Relaxed structures: Ag2CdMnCl6

In Ag2CdMnCl6, every Ag atom was replaced by Cu, In or Au. Each began in the structure of Ag2CdMnCl6, and the atoms and the lattice relaxed within its symmetry.

In2CdMnCl6 (R3), held on the lattice of Ag2CdMnCl6, spin-polarized, relaxed in PBEsol (VASP):
{"group": "R3", "cell": {"a": 6.599, "c": 17.752}, "sites": [["Cd", "3a", 0, 0, 0.3358], ["Cl", "9b", 0.1204, 0.3388, 0.2424], ["Cl", "9b", 0.122, 0.7719, 0.4233], ["In", "3a", 0, 0, 0.1045], ["In", "3a", 0, 0, 0.8986], ["Mn", "3a", 0, 0, 0.664]]}
